Computed properties of ScMnSe3 (Pnma)

ScMnSe3 was modelled from ScMnO3 (P21/c) by replacing O by Se.

How was it computed?
Structure relaxed by r2SCAN in the program VASP. Also run on that structure: MS1 (VASP). Relaxed separately: PBEsol (VASP).

Computing times, on virtual CPUs of a shared Intel Xeon server
Method | k-points | One run
r2SCAN (VASP) | 7×5×4 | not given
r2SCAN (GPAW) | 7×5×4 | 61 min on 8 CPUs
PBEsol (VASP) | 7×5×4 | not given
MS1 (VASP) | 7×5×4 | not given
HSE06 (VASP) | 4×3×2 | not given
PBEsol+DMFT (w2dynamics) | 6×6×4 | not given
One run is the wall time to compute the 20-atom cell from scratch, at fixed geometry with those k-points, plus any analysis of its bands, orbitals and charges, which differs between methods. DMFT's k-points and times are for primitive cells, which can have fewer atoms, and one run covers its bands and all the iterations of its loop.

r2SCAN tends to overstate a metal's moments. The formation energy's elemental references include antiferromagnetic fcc Mn. MS1 is a meta-GGA “made simple”, with one fitted parameter. The density of states is a broadened average over interpolated bands, and can be 20% or more from the value at the Fermi level itself. The spins were started parallel, and another order may lie lower.

Where are the atoms?
data_ScMnSe3
_symmetry_space_group_name_H-M 'Pnma'
_symmetry_Int_Tables_number 62
_cell_length_a 6.952
_cell_length_b 9.497
_cell_length_c 6.384
_cell_angle_alpha 90
_cell_angle_beta 90
_cell_angle_gamma 90
loop_
_atom_site_label
_atom_site_fract_x
_atom_site_fract_y
_atom_site_fract_z
Se1 0.1753 0.5725 0.3222
Se2 0.4568 0.25 0.3453
Sc1 0.1186 0.25 0.5506
Mn1 0 0 0

What does the calculation predict?
Property | Method and value
Formation energy (eV/atom) | r2SCAN gives −1.288, PBEsol gives −1.003
Spin moment per atom (μB) | r2SCAN gives 0.80, PBEsol gives 0.80, MS1 gives 0.80
Volume per atom (Å³) | r2SCAN gives 21.08, PBEsol gives 19.81
Density of states within 0.4 eV of E_F (states/eV per atom) | r2SCAN gives 0.27, PBEsol gives 0.40, MS1 gives 0.23

It has no band gap in r2SCAN, and the states at the Fermi level are mainly Se p and Mn d. Dynamical mean-field theory (PBEsol+DMFT in w2dynamics; U = 6.8 eV and J = 0.76 eV on Mn d; a static U of 3 eV on Se p) describes the paramagnet at 600 K. Such results depend on U and J, and some true Mott insulators stay metals. The paramagnet is a bad metal, in which d electrons of Mn scatter too strongly to form quasiparticles, so it has no mass enhancement. It has unscreened d moments of up to 4.2 μB.